Relaxed structures: InSbSeTe2

Sheets with different numbers of (0001) layers were taken from layered InSbSeTe2, stacked as in the bulk. Indices refer to the conventional cell of the ordered crystal (R3m). Each sheet stands free in vacuum, and its atoms and in-plane lattice relaxed.

InSbSeTe2 (R3m), relaxed in PBE+D3(BJ) (Quantum ESPRESSO):
{"group": "R3m", "cell": {"a": 4.188, "c": 28.614}, "sites": [["In", "3a", 0, 0, 0.6051], ["Sb", "3a", 0, 0, 0.3939], ["Se", "3a", 0, 0, 0.9967], ["Te", "3a", 0, 0, 0.217], ["Te", "3a", 0, 0, 0.7875]]}

A sheet of InSbSeTe2 (R3m), 2 layers, relaxed in PBE+D3(BJ) (Quantum ESPRESSO):
10
Lattice="4.1784 0 0 -2.0892 3.6186 0 0 0 29.3916" pbc="T T F"
Te 0 2.412 6.486
In 2.089 1.206 8.013
Se 0 0 9.767
Sb 0 2.412 11.545
Te 2.089 1.206 13.291
Te 0 0 16.112
In 0 2.412 17.654
Se 2.089 1.206 19.397
Sb 0 0 21.179
Te 0 2.412 22.919
